Relaxed structures: RbNdO2

In RbNdO2, every Rb atom was replaced by Na, K or Cs. Each began in the structure of RbNdO2, and the atoms and the lattice relaxed within its symmetry.

RbNdO2 (R-3m), spin-polarized, relaxed in PBEsol (VASP):
{"group": "R-3m", "cell": {"a": 3.581, "c": 19.37}, "sites": [["Nd", "3b", 0, 0, 0.5], ["O", "6c", 0, 0, 0.2265], ["Rb", "3a", 0, 0, 0]]}

KNdO2 (R-3m), spin-polarized, relaxed in PBEsol (VASP):
{"group": "R-3m", "cell": {"a": 3.557, "c": 18.497}, "sites": [["K", "3a", 0, 0, 0], ["Nd", "3b", 0, 0, 0.5], ["O", "6c", 0, 0, 0.23]]}

KNdO2 (R-3m), held on the lattice of RbNdO2, spin-polarized, relaxed in PBEsol (VASP):
{"group": "R-3m", "cell": {"a": 3.581, "c": 19.371}, "sites": [["K", "3a", 0, 0, 0], ["Nd", "3b", 0, 0, 0.5], ["O", "6c", 0, 0, 0.2279]]}
